Relaxed structures from a DFT study of H on O's site in PbTiO3 (P4mm)

They can include metastable forms and reference structures, such as a clean host or a free molecule. Learned potentials proposed many of the starting structures, and made any amorphous part.

A periodic cell (HO35Pb12Ti12, charge +1), relaxed in r2SCAN:
60
Lattice="7.6846 -3.8423 4.4826 3.8423 7.6846 -4.4826 -3.8423 7.6846 4.4826" pbc="T T T"
Pb 3.779 7.626 -4.394
O 3.834 5.751 -2.785
Ti 5.761 5.76 -2.357
O 1.93 5.792 -0.559
O 5.764 5.756 -0.597
O 1.91 9.615 -0.593
O 1.914 1.91 -0.451
Pb 7.676 3.842 0.105
Pb 3.901 3.904 0.066
Pb -0.019 7.707 0.119
Pb 3.823 7.685 0.085
Pb 7.679 7.679 0.088
Pb -0.013 11.493 0.13
Pb 3.828 11.519 0.09
O 1.919 -0.002 1.679
O 5.757 -0.013 1.695
O -0.007 1.926 1.673
O 3.841 1.917 1.67
O 7.681 1.912 1.708
O 1.923 3.846 1.68
O 9.599 3.841 1.697
O 5.758 3.852 1.68
O -0.013 5.767 1.693
O 3.845 5.777 1.659
O 7.681 5.777 1.667
O 1.926 7.692 1.679
O 5.761 7.706 1.665
O 3.859 9.604 1.673
O 1.924 11.52 1.679
Ti 1.92 1.925 1.822
O -0.016 9.597 1.751
Ti 5.763 1.926 2.129
Ti 1.919 5.771 2.124
Ti 5.763 5.78 2.132
Ti 9.594 5.764 2.131
Ti 9.597 1.919 2.164
Ti -1.921 9.604 2.242
Ti 1.933 9.604 2.154
Ti 5.761 9.599 2.194
H 1.912 1.913 3.613
O 5.743 -1.928 3.902
O 5.76 1.93 3.891
O -1.932 5.736 3.906
O 1.934 5.773 3.886
O 5.755 5.763 3.89
O 1.952 9.601 3.909
O 5.771 9.595 3.952
Pb 7.614 0.069 4.556
Pb 3.869 3.873 4.597
Pb 0.067 7.62 4.552
Pb 3.855 7.665 4.616
O 5.743 0.008 6.138
O 0.001 5.742 6.139
O 3.82 1.922 6.156
O 1.921 3.819 6.16
O 5.745 3.855 6.206
O 3.852 5.744 6.206
O 5.753 7.662 6.243
Ti 5.742 1.921 6.633
Ti 1.92 5.745 6.63

A periodic cell (HO35Pb12Ti12, charge +1), relaxed in r2SCAN:
60
Lattice="7.6846 -3.8423 4.4826 3.8423 7.6846 -4.4826 -3.8423 7.6846 4.4826" pbc="T T T"
O 3.873 5.832 -2.81
Ti 5.756 5.664 -2.383
O 1.931 1.916 -0.56
O 1.934 5.769 -0.592
O 5.75 5.789 -0.631
O 1.929 9.6 -0.593
Pb 11.453 3.854 0.039
Pb 7.677 3.838 0.112
Pb -0.031 3.868 0.085
Pb 3.849 3.854 0.096
Pb -0.012 7.685 0.097
Pb 3.847 7.685 0.086
Pb 7.69 7.682 0.1
Pb -0.028 11.502 0.081
Pb 3.853 11.513 0.093
H 1.924 0.003 1.647
O 5.773 -0.001 1.676
O 0.032 1.853 1.672
O 3.808 1.856 1.684
O 7.686 1.919 1.693
O 5.732 3.833 1.681
O 9.593 3.844 1.655
O 1.915 3.863 1.701
O 0.001 5.764 1.69
O 3.838 5.765 1.691
O 7.681 5.751 1.684
O 1.914 7.684 1.683
O 5.765 7.685 1.681
O 0.003 9.598 1.689
O 3.839 9.606 1.687
O 1.914 11.508 1.697
Ti 5.761 1.914 2.13
Ti 9.611 1.927 2.133
Ti 1.919 2.026 2.112
Ti 1.923 5.798 2.147
Ti 5.76 5.768 2.139
Ti 9.605 5.757 2.133
Ti 1.922 9.574 2.144
Ti 5.764 9.603 2.127
O 5.777 -1.932 3.888
O 1.909 1.91 3.865
O 5.776 1.908 3.89
O -1.915 5.772 3.921
O 1.905 5.811 3.908
O 5.781 5.774 3.899
O 1.904 9.567 3.905
O 5.788 9.628 3.89
Pb 0.064 7.682 4.535
Pb 3.867 3.848 4.604
Pb 3.864 7.682 4.595
O 5.78 -0.01 6.179
O 3.847 1.92 6.167
O 5.761 3.843 6.181
O 1.907 3.854 6.153
O -0.031 5.824 6.166
O 3.85 5.771 6.181
O 5.795 7.697 6.177
Ti 5.766 1.923 6.644
Ti 1.921 5.77 6.607
Ti 5.772 5.761 6.644

A periodic cell (HO68Pb23Ti23, charge +1), relaxed in r2SCAN:
115
Lattice="-11.5269 3.8423 0 0 -11.5269 4.4826 -3.8423 7.6846 8.9651" pbc="T T T"
Pb -0.059 -0.057 0.077
O -3.841 -1.924 1.699
O -9.608 -0.006 1.696
O -5.764 0.002 1.702
O -1.922 -0.003 1.68
O -11.532 1.92 1.675
O -7.682 1.922 1.683
O -3.846 1.92 1.694
O -9.608 3.845 1.678
Ti -5.761 -1.92 2.144
Ti -1.923 -1.923 2.147
Ti -9.608 1.919 2.127
Ti -1.926 1.922 2.131
Ti -9.606 -1.924 2.165
Ti -5.763 1.922 2.151
H -9.609 5.762 3.643
O -5.75 -5.767 3.92
O -1.918 -5.768 3.903
O -9.608 -1.91 3.922
O -5.765 -1.925 3.905
O -1.911 -1.911 3.905
O -9.607 1.928 3.884
O -5.772 1.933 3.91
O -1.917 1.922 3.888
O -9.607 -5.766 4.022
Pb -7.624 -7.742 4.563
Pb -3.84 -7.68 4.596
Pb -11.588 -3.781 4.567
Pb -7.621 -3.777 4.568
Pb -3.829 -3.832 4.598
Pb -11.525 0.022 4.593
Pb -7.683 0.018 4.596
Pb -3.842 0.006 4.594
Pb -11.548 3.828 4.586
Pb -7.666 3.824 4.589
Pb -3.84 3.845 4.593
O -5.76 -7.686 6.165
O -1.922 -7.677 6.171
O -11.526 -5.763 6.164
O -7.685 -5.763 6.169
O -3.837 -5.756 6.178
O -9.605 -3.839 6.17
O -5.76 -3.832 6.17
O -1.917 -3.835 6.179
O -11.528 -1.915 6.168
O -7.678 -1.912 6.171
O -3.838 -1.909 6.178
O -9.606 0.014 6.175
O -5.762 0.008 6.179
O -11.524 1.938 6.158
O -7.686 1.936 6.168
O -3.836 1.928 6.179
O -13.438 3.848 6.155
O -5.771 3.845 6.158
O -9.604 3.867 6.153
O -11.506 5.766 6.153
O -7.707 5.767 6.154
O -13.437 7.683 6.162
Ti -9.604 -5.758 6.308
Ti -5.755 -5.757 6.617
Ti -1.919 -5.751 6.634
Ti -9.605 -1.907 6.616
Ti -5.755 -1.909 6.635
Ti -1.917 -1.914 6.628
Ti -9.609 1.935 6.624
Ti -5.758 1.923 6.63
Ti -13.439 5.761 6.623
Ti -5.774 5.763 6.609
Ti -9.608 5.763 6.684
O -5.763 -5.758 8.375
O -13.438 -1.918 8.394
O -9.605 -1.917 8.374
O -5.76 -1.925 8.394
O -13.442 1.929 8.386
O -9.617 1.932 8.382
O -5.76 1.922 8.389
O -13.438 5.752 8.38
O -9.61 5.759 8.439
O -5.772 5.766 8.368
O -13.445 9.59 8.386
Pb -11.547 -3.823 9.07
Pb -7.663 -3.819 9.066
Pb -3.827 -3.83 9.092
Pb -11.534 0.016 9.09
Pb -7.688 0.006 9.075
Pb -3.828 -0.01 9.096
Pb -11.543 3.825 9.103
Pb -7.683 3.834 9.087
Pb -3.843 3.825 9.077
Pb -11.537 7.672 9.086
Pb -7.696 7.688 9.083
O -9.606 -3.864 10.634
O -5.769 -3.841 10.642
O -11.528 -1.926 10.641
O -7.685 -1.928 10.639
O -3.844 -5.761 10.66
O -3.828 -1.925 10.701
O -13.445 0.014 10.7
O -9.608 -0.003 10.662
O -5.763 -0.004 10.661
O -11.541 1.919 10.707
O -7.686 1.917 10.662
O -3.84 1.914 10.664
O -13.449 3.825 10.707
O -9.608 3.836 10.673
O -5.762 3.84 10.66
O -11.532 5.758 10.674
Ti -13.449 -1.92 11.111
Ti -9.604 -1.932 11.09
Ti -5.763 -1.919 11.113
Ti -9.604 1.92 11.128
Ti -5.766 1.922 11.107
Ti -13.448 1.92 11.203
O -9.61 -1.929 12.85
O -5.779 -1.926 12.871

A periodic cell (HO35Pb12Ti12, charge +1), relaxed in HSE06:
60
Lattice="7.6846 -3.8423 4.4826 3.8423 7.6846 -4.4826 -3.8423 7.6846 4.4826" pbc="T T T"
Pb 3.78 7.627 -4.36
O 3.834 5.753 -2.79
Ti 5.761 5.762 -2.358
O 1.928 5.79 -0.595
O 5.768 5.757 -0.637
O 1.911 9.616 -0.628
O 1.914 1.909 -0.491
Pb 7.677 3.841 0.14
Pb -0.072 3.91 0.105
Pb 3.901 3.903 0.093
Pb 3.82 7.686 0.124
Pb 7.679 7.682 0.131
Pb 3.831 11.521 0.133
Pb -0.02 7.707 0.153
Pb -0.013 11.497 0.165
O 3.844 5.774 1.646
O 1.92 0.006 1.673
O 5.758 -0.012 1.687
O 0.005 1.926 1.673
O 3.831 1.917 1.664
O 7.679 1.913 1.707
O 1.924 3.833 1.672
O 5.756 3.85 1.67
O 9.601 3.842 1.691
O -0.012 5.765 1.686
O 7.68 5.776 1.667
O 1.924 7.688 1.672
O 5.759 7.705 1.667
O -0.018 9.597 1.746
O 3.857 9.604 1.674
O 1.924 11.518 1.675
Ti 1.922 1.925 1.825
Ti 5.759 1.926 2.134
Ti 1.92 5.763 2.122
Ti 5.761 5.777 2.134
Ti 9.598 5.764 2.136
Ti 9.596 1.92 2.167
Ti -1.92 9.607 2.243
Ti 1.932 9.6 2.157
Ti 5.76 9.601 2.193
H 1.915 1.917 3.639
O 1.936 5.768 3.844
O 5.744 -1.924 3.87
O 5.756 1.931 3.856
O -1.929 5.736 3.875
O 5.752 5.761 3.852
O 1.95 9.598 3.873
O 5.769 9.594 3.914
Pb 3.865 3.87 4.642
Pb 0.068 7.62 4.584
Pb 3.855 7.669 4.649
O 5.747 0.007 6.137
O 0.002 5.745 6.134
O 3.823 1.923 6.164
O 1.92 3.823 6.165
O 5.747 3.856 6.206
O 3.852 5.748 6.205
O 5.752 7.661 6.24
Ti 5.747 1.922 6.64
Ti 1.92 5.749 6.636

A periodic cell (HO35Pb12Ti12, net moment 1 μB), relaxed in HSE06:
60
Lattice="7.6846 -3.8423 4.4826 3.8423 7.6846 -4.4826 -3.8423 7.6846 4.4826" pbc="T T T"
Pb 3.834 7.631 -4.337
O 3.826 5.716 -2.792
Ti 5.762 5.741 -2.339
O 5.768 5.742 -0.608
O 1.919 5.813 -0.623
O 1.91 9.616 -0.645
O 1.911 1.908 -0.516
Pb 7.672 3.844 0.128
Pb -0.017 3.9 0.133
Pb 3.85 3.9 0.128
Pb -0.017 7.706 0.144
Pb 3.837 7.697 0.112
Pb 7.671 7.693 0.112
Pb 3.849 11.51 0.123
Pb -0.008 11.499 0.155
O 1.921 3.96 1.649
O 7.679 5.773 1.648
O 1.924 7.714 1.643
O 1.924 11.493 1.648
O 1.919 -0.119 1.656
O 5.756 -0.013 1.698
O -0.023 1.924 1.674
O 3.861 1.917 1.677
O 7.677 1.916 1.683
O 9.6 3.839 1.673
O 5.755 3.852 1.674
O -0.02 5.802 1.684
O 3.853 5.81 1.656
O 5.774 7.708 1.655
O -0.024 9.599 1.732
O 3.861 9.603 1.671
Ti 1.922 1.923 1.921
Ti 5.759 1.927 2.137
Ti 9.594 1.921 2.143
Ti 1.921 5.783 2.139
Ti 5.765 5.779 2.12
Ti 9.599 5.767 2.115
Ti 1.925 9.6 2.153
Ti 5.766 9.6 2.176
H 1.92 1.924 3.825
O -1.932 5.715 3.85
O 5.757 5.769 3.838
O 5.749 -1.932 3.868
O 5.759 1.941 3.861
O 1.939 5.782 3.871
O 1.949 9.594 3.869
O 5.773 9.586 3.897
Pb 3.845 3.861 4.625
Pb 0.019 7.624 4.623
Pb 3.838 7.665 4.641
O 5.75 0.01 6.124
O 3.828 1.92 6.142
O 1.934 3.819 6.159
O 5.734 3.858 6.193
O 0.012 5.709 6.151
O 3.845 5.749 6.192
O 5.736 7.659 6.224
Ti 5.751 1.922 6.618
Ti 1.923 5.748 6.636
Ti 5.758 5.762 6.706

A periodic cell (HO35Pb12Ti12, charge +1), relaxed in DD-RSH-CAM:
60
Lattice="7.6846 -3.8423 4.4826 3.8423 7.6846 -4.4826 -3.8423 7.6846 4.4826" pbc="T T T"
Pb 3.776 7.623 -4.349
O 3.833 5.754 -2.791
Ti 5.759 5.767 -2.36
O 5.767 5.761 -0.652
O 1.928 5.794 -0.61
O 1.915 9.615 -0.643
O 1.915 1.909 -0.501
Pb -0.075 3.914 0.115
Pb 3.905 3.907 0.103
Pb 3.817 7.684 0.146
Pb 7.676 3.84 0.155
Pb -0.02 7.707 0.168
Pb 7.681 7.679 0.154
Pb -0.014 11.497 0.181
Pb 3.828 11.522 0.155
O 3.844 5.773 1.647
O 1.92 0.007 1.659
O 5.758 -0.012 1.685
O 0.006 1.926 1.659
O 3.83 1.917 1.651
O 7.677 1.914 1.707
O 1.924 3.832 1.656
O 5.756 3.85 1.668
O 9.601 3.842 1.69
O -0.013 5.765 1.683
O 7.682 5.775 1.67
O 1.924 7.686 1.674
O 5.76 7.704 1.677
O -0.019 9.598 1.747
O 3.857 9.604 1.682
O 1.924 11.52 1.677
Ti 1.922 1.924 1.806
Ti 5.755 1.926 2.13
Ti 1.919 5.758 2.119
Ti 5.762 5.775 2.135
Ti 9.603 5.763 2.133
Ti 9.595 1.921 2.165
Ti -1.92 9.607 2.246
Ti 1.931 9.6 2.157
Ti 5.761 9.601 2.196
H 1.917 1.918 3.614
O 5.753 1.93 3.84
O 1.935 5.764 3.827
O 5.751 5.757 3.84
O 5.74 -1.922 3.859
O -1.926 5.732 3.863
O 1.95 9.597 3.86
O 5.769 9.595 3.905
Pb 0.073 7.618 4.594
Pb 3.867 3.873 4.664
Pb 3.855 7.67 4.664
O 5.749 0.007 6.138
O 0.002 5.747 6.136
O 3.824 1.923 6.173
O 1.92 3.824 6.175
O 5.747 3.856 6.211
O 3.852 5.749 6.21
O 5.753 7.661 6.243
Ti 5.748 1.921 6.642
Ti 1.919 5.75 6.638

A periodic cell (HO35Pb12Ti12, net moment 1 μB), relaxed in DD-RSH-CAM:
60
Lattice="7.6846 -3.8423 4.4826 3.8423 7.6846 -4.4826 -3.8423 7.6846 4.4826" pbc="T T T"
Pb 3.828 7.625 -4.327
O 3.825 5.716 -2.792
Ti 5.76 5.741 -2.34
O 1.914 9.615 -0.66
O 5.768 5.743 -0.622
O 1.919 5.815 -0.638
O 1.911 1.908 -0.528
Pb 7.672 3.844 0.141
Pb -0.022 3.906 0.144
Pb 3.855 3.906 0.14
Pb 3.836 7.697 0.133
Pb 7.672 7.692 0.135
Pb 3.847 11.511 0.145
Pb -0.017 7.706 0.157
Pb -0.009 11.5 0.168
O 1.919 -0.126 1.645
O 1.921 3.967 1.638
O 7.68 5.773 1.65
O 1.924 7.714 1.644
O 5.757 -0.014 1.696
O -0.029 1.924 1.658
O 3.868 1.918 1.662
O 7.677 1.915 1.683
O 9.599 3.838 1.672
O 5.757 3.853 1.674
O -0.02 5.804 1.683
O 3.853 5.81 1.657
O 5.775 7.706 1.663
O -0.024 9.599 1.732
O 3.859 9.603 1.677
O 1.924 11.493 1.65
Ti 1.921 1.923 1.897
Ti 5.757 1.927 2.133
Ti 9.593 1.92 2.14
Ti 1.921 5.783 2.136
Ti 5.766 5.778 2.122
Ti 9.601 5.766 2.113
Ti 1.924 9.6 2.153
Ti 5.765 9.6 2.173
H 1.921 1.925 3.829
O 5.755 1.941 3.844
O -1.929 5.714 3.838
O 5.757 5.766 3.827
O 5.745 -1.929 3.856
O 1.939 5.78 3.855
O 1.95 9.593 3.855
O 5.772 9.585 3.883
Pb 3.846 3.861 4.648
Pb 0.024 7.619 4.635
Pb 3.838 7.666 4.654
O 5.75 0.011 6.127
O 3.83 1.921 6.151
O 1.934 3.821 6.166
O 5.735 3.859 6.195
O 0.013 5.709 6.154
O 3.846 5.75 6.195
O 5.737 7.658 6.224
Ti 5.751 1.923 6.62
Ti 1.922 5.748 6.638
Ti 5.758 5.762 6.708
